Relaxed structures: SrCuO2

In SrCuO2, one Cu atom in 8 was replaced by Co or Sn. All runs used one cell of 32 atoms, in which the atoms and the lattice relaxed.

SrCuO2 (Cmcm), relaxed in HISS:
{"group": "Cmcm", "cell": {"a": 3.576, "b": 16.059, "c": 3.929}, "sites": [["Cu", "4c", 0, 0.4391, 0.75], ["O", "4c", 0, 0.322, 0.75], ["O", "4c", 0, 0.4442, 0.25], ["Sr", "4c", 0, 0.168, 0.75]]}

Co substituting for Cu in SrCuO2 (Cmcm), 1 in 8, spin-polarized, relaxed in r2SCAN:
32
Lattice="0 0 -7.8773 -7.181 -0.0036 3.9386 -1.7913 8.0849 3.9386" pbc="T T T"
O -1.798 0.886 -4.923
Sr -3.584 2.699 -4.923
O -3.606 7.192 -3.054
Cu -5.381 0.994 -2.954
Cu -1.791 1.002 -2.968
O -5.379 2.891 -2.958
O -1.791 2.904 -2.961
Sr -5.394 5.358 -2.931
Sr -1.784 5.366 -2.931
O -5.378 0.898 -0.985
O -1.79 0.882 -0.985
Sr -7.183 2.695 -0.985
Sr -3.586 2.703 -0.985
O -7.183 5.187 -0.985
O -3.588 5.181 -0.985
Cu -7.184 7.089 -0.985
Cu -3.596 7.081 -0.985
Cu -5.381 0.994 0.985
Cu -1.791 1.002 0.999
O -5.379 2.891 0.989
O -1.791 2.904 0.992
Sr -5.394 5.358 0.961
Sr -1.784 5.366 0.962
O -7.178 7.191 0.984
O -3.606 7.192 1.085
O -5.383 0.898 2.954
Sr -7.176 2.699 2.954
O -7.171 5.186 2.954
O -3.583 5.235 2.954
Cu -7.166 7.089 2.954
Co -3.601 7.1 2.954
O -7.178 7.191 4.924

Co substituting for Cu in SrCuO2 (Cmcm), 1 in 8, spin-polarized, relaxed in PBEsol:
32
Lattice="0 0 -7.8437 -7.1507 -0.0002 3.9218 -1.7875 8.0071 3.9218" pbc="T T T"
O -1.793 0.852 -4.902
Sr -3.569 2.677 -4.902
O -3.577 7.146 -3.115
O -1.788 2.883 -2.958
Cu -5.362 0.989 -2.942
Cu -1.788 1 -2.946
O -5.363 2.872 -2.946
Sr -5.369 5.32 -2.93
Sr -1.781 5.326 -2.932
O -5.365 0.894 -0.98
O -1.784 0.893 -0.98
Sr -7.159 2.674 -0.98
Sr -3.579 2.68 -0.98
O -7.151 5.131 -0.98
O -3.576 5.112 -0.98
Cu -7.155 7.018 -0.98
Cu -3.579 6.978 -0.98
Cu -5.362 0.989 0.981
Cu -1.788 1 0.985
O -5.363 2.872 0.985
O -1.788 2.883 0.997
Sr -5.369 5.32 0.969
Sr -1.781 5.326 0.971
O -7.148 7.117 0.981
O -3.577 7.146 1.154
O -5.36 0.894 2.941
Sr -7.146 2.683 2.941
O -7.148 5.131 2.941
O -3.578 5.158 2.941
Cu -7.141 7.018 2.941
Co -3.577 7.012 2.941
O -7.148 7.117 4.902

Co substituting for Cu in SrCuO2 (Cmcm), 1 in 8, spin-polarized, relaxed in HSE06:
32
Lattice="0 0 -7.8868 -7.1955 0.0012 3.9434 -1.8003 8.099 3.9434" pbc="T T T"
O -1.8 0.931 -4.929
Cu -5.397 0.995 -2.957
Cu -1.797 1 -2.968
O -5.398 2.892 -2.959
O -1.797 2.897 -2.961
Sr -5.399 5.357 -2.94
Sr -1.791 5.357 -2.942
O -3.602 7.211 -2.925
O -5.394 0.914 -0.986
O -1.798 0.92 -0.986
Sr -7.195 2.715 -0.986
Sr -3.595 2.71 -0.986
O -7.196 5.205 -0.986
O -3.595 5.189 -0.986
Cu -7.204 7.112 -0.986
Cu -3.601 7.111 -0.986
Cu -5.397 0.995 0.986
Cu -1.797 1 0.996
O -5.398 2.892 0.987
O -1.797 2.897 0.989
Sr -5.399 5.357 0.968
Sr -1.791 5.357 0.971
O -7.194 7.206 0.989
O -3.602 7.211 0.954
O -5.4 0.914 2.958
Sr -7.195 2.713 2.958
Sr -3.601 2.71 2.958
O -7.198 5.204 2.958
O -3.607 5.212 2.958
Cu -7.184 7.112 2.958
Co -3.618 7.106 2.958
O -7.194 7.206 4.926

Sn substituting for Cu in SrCuO2 (Cmcm), 1 in 8, relaxed in r2SCAN:
32
Lattice="0 0 -7.9769 -7.2199 -0.1195 3.9885 -1.672 8.0755 3.9885" pbc="T T T"
O -1.699 0.885 -4.986
Sr -3.522 2.648 -4.986
Cu -5.354 0.889 -2.986
Cu -1.684 1.01 -3.017
O -5.293 2.784 -2.975
O -1.668 2.899 -2.997
Sr -1.738 5.387 -2.98
Sr -5.417 5.207 -2.874
O -3.615 7.193 -2.934
O -5.337 0.799 -0.997
O -1.628 0.899 -0.997
Sr -7.156 2.565 -0.997
Sr -3.514 2.652 -0.997
O -7.138 5.086 -0.997
O -3.562 5.125 -0.997
Cu -7.142 7 -0.997
Cu -3.528 7.044 -0.997
Sr -5.417 5.207 0.879
O -7.158 7.081 0.917
O -3.615 7.193 0.94
Cu -5.354 0.889 0.992
Cu -1.684 1.01 1.022
O -5.293 2.784 0.981
O -1.668 2.899 1.003
Sr -1.738 5.387 0.985
O -5.343 0.808 2.991
Sr -7.128 2.607 2.991
O -7.153 5.059 2.991
O -3.382 5.15 2.991
Cu -6.988 6.961 2.991
Sn -4.195 7.108 2.991
O -7.158 7.081 5.066

Sn substituting for Cu in SrCuO2 (Cmcm), 1 in 8, relaxed in PBEsol:
32
Lattice="0 0 -7.9486 -7.1653 -0.1219 3.9743 -1.6558 8.0246 3.9743" pbc="T T T"
O -1.685 0.876 -4.968
Sr -3.495 2.628 -4.968
Cu -5.308 0.886 -2.976
Cu -1.675 1.013 -3.003
O -5.25 2.771 -2.963
O -1.651 2.894 -2.99
Sr -1.725 5.352 -2.975
Sr -5.373 5.165 -2.86
O -3.59 7.151 -2.917
O -5.277 0.786 -0.994
O -1.624 0.913 -0.994
Sr -7.099 2.542 -0.994
Sr -3.487 2.64 -0.994
O -7.081 5.037 -0.994
O -3.532 5.085 -0.994
Cu -7.077 6.943 -0.994
Cu -3.505 6.993 -0.994
Sr -5.373 5.165 0.873
O -7.094 7.03 0.92
O -3.59 7.151 0.93
Cu -5.308 0.886 0.989
Cu -1.675 1.013 1.015
O -5.25 2.771 0.976
O -1.651 2.894 1.003
Sr -1.725 5.352 0.987
O -5.303 0.8 2.981
Sr -7.073 2.59 2.981
O -7.094 5.013 2.981
O -3.364 5.102 2.981
Cu -6.928 6.902 2.981
Sn -4.18 7.066 2.981
O -7.094 7.03 5.041
